Relaxed structures: Pb2Zn2S3Se

In Pb2Zn2S3Se, every Zn atom was replaced by Be, Mg, Cd or Hg. Each began in the structure of Pb2Zn2S3Se, and the atoms and the lattice relaxed within its symmetry.

Pb2Zn2S3Se (R3m), unstable to distortion according to a learned potential, relaxed in PBEsol (VASP):
{"group": "R3m", "cell": {"a": 3.858, "c": 39.435}, "sites": [["Pb", "3a", 0, 0, 0.1275], ["Pb", "3a", 0, 0, 0.6243], ["S", "3a", 0, 0, 0.2382], ["S", "3a", 0, 0, 0.5049], ["S", "3a", 0, 0, 0.7414], ["Se", "3a", 0, 0, 0.0056], ["Zn", "3a", 0, 0, 0.3806], ["Zn", "3a", 0, 0, 0.8776]]}

Pb2Hg2S3Se (R3m), unstable to distortion according to a learned potential, relaxed in PBEsol (VASP):
{"group": "R3m", "cell": {"a": 4.082, "c": 39.113}, "sites": [["Hg", "3a", 0, 0, 0.1258], ["Hg", "3a", 0, 0, 0.6224], ["Pb", "3a", 0, 0, 0.3777], ["Pb", "3a", 0, 0, 0.8741], ["S", "3a", 0, 0, 0.2518], ["S", "3a", 0, 0, 0.4967], ["S", "3a", 0, 0, 0.7551], ["Se", "3a", 0, 0, 0.9964]]}

Pb2Cd2S3Se (R3m), held on the lattice of Pb2Zn2S3Se, relaxed in PBEsol (VASP):
{"group": "R3m", "cell": {"a": 3.858, "c": 39.423}, "sites": [["Cd", "3a", 0, 0, 0.3778], ["Cd", "3a", 0, 0, 0.8744], ["Pb", "3a", 0, 0, 0.126], ["Pb", "3a", 0, 0, 0.6226], ["S", "3a", 0, 0, 0.2438], ["S", "3a", 0, 0, 0.5041], ["S", "3a", 0, 0, 0.7471], ["Se", "3a", 0, 0, 0.0042]]}
